Crystal record: EuCuIn4 (Cmcm)

The starting structure is Materials Project mp-1095660.

Method
VASP relaxed the atoms and the lattice in PBE+U, with PBE PAW potentials (Cu, In_d, Eu), a 520 eV cutoff, Gaussian smearing of 0.1 eV, U = 6 eV on Eu f and 4×3×3 k-points along the computed cell's own vectors. The spins are collinear and spin–orbit coupling is left out, so no moment has an orbital part. An atom's moment is the part within a sphere round it, so the atoms' moments needn't add up to the cell's. In a test, a search of spin orders like the one below ended with antiparallel spins for three in four known antiferromagnets, and with parallel ones for seven in eight ferromagnets.

Computing times, on virtual CPUs of a shared server
Method | k-points | Work | Runs | Total CPU time
PBE+U (VASP) | 4×3×3 | 1 cell of 24 atoms, relaxed | 9 | 64 h
A total includes any relaxation, mostly from another method's geometry, and further runs for band edges, spin states, other properties or references, whose cells and meshes can differ.

The PBE+U formation energy is against the pure elements, each relaxed by the same method, and has no fitted corrections. In a test on known compounds, such values lay typically 0.05 eV per atom from measured enthalpies, and over 0.18 in one case of ten. It doesn't show whether the crystal is stable against other compounds.

Structure
The crystal is orthorhombic (Cmcm). Its 24-atom cell in fractional coordinates:
a, b, c = 7.51, 8.926, 9.141 Å; α, β, γ = 75.17°, 90°, 90°
Cu 0.75 0.4544 0.3864
Cu 0.25 0.5456 0.1136
Cu 0.75 0.4544 0.8864
Cu 0.25 0.5456 0.6136
In 0 0 0.25
In 0.5 0 0.25
In 0.75 0.1437 0.4641
In 0.25 0.8563 0.0359
In 0.9503 0.3716 0.1571
In 0.0497 0.6284 0.3429
In 0.5497 0.3716 0.1571
In 0.4503 0.6284 0.3429
In 0 0 0.75
In 0.5 0 0.75
In 0.75 0.1437 0.9641
In 0.25 0.8563 0.5359
In 0.9503 0.3716 0.6571
In 0.0497 0.6284 0.8429
In 0.5497 0.3716 0.6571
In 0.4503 0.6284 0.8429
Eu 0.75 0.7587 0.0603
Eu 0.25 0.2413 0.4397
Eu 0.75 0.7587 0.5603
Eu 0.25 0.2413 0.9397

Spin moments in μB, in the same order of atoms:
PBE+U: 0.00 0.00 0.00 0.00 0.00 0.00 0.00 0.00 0.00 0.00 0.00 0.00 0.00 0.00 0.00 0.00 0.00 0.00 0.00 0.00 6.74 6.74 −6.74 −6.74

Results
Property | Method and value
Net spin moment of the 24-atom cell | PBE+U gives 0.00 μB
Formation energy | PBE+U gives −0.279 eV/atom
Volume | PBE+U gives 24.68 Å³ per atom

In PBE+U the state given has antiparallel spins that cancel, and no gap or one of under 0.1 eV. Its spins started with sizes of 7 μB on Eu. The cell was doubled to hold this order. The crystal was first relaxed from a start with parallel spins, and two other patterns of signs were then tried at that geometry. The lower lay 2 meV per atom of Eu below the first state, so it was relaxed in its turn and is the one given. The first had parallel spins, with a net moment of 28.32 μB for this cell. So small a difference leaves the true order open. The relaxation kept the symmetry of the atoms and their starting spins. Any distortions of under 0.02 Å were then averaged out.

Experiment
The measured lattice constant a is 4.493 Å (Crystallography Open Database entry 1528113, 1993), while PBE+U gives 4.571 Å. The measured lattice constant b is 16.935 Å (Crystallography Open Database entry 1528113, 1993), while PBE+U gives 17.258 Å. The measured lattice constant c is 7.373 Å (Crystallography Open Database entry 1528113, 1993), while PBE+U gives 7.510 Å.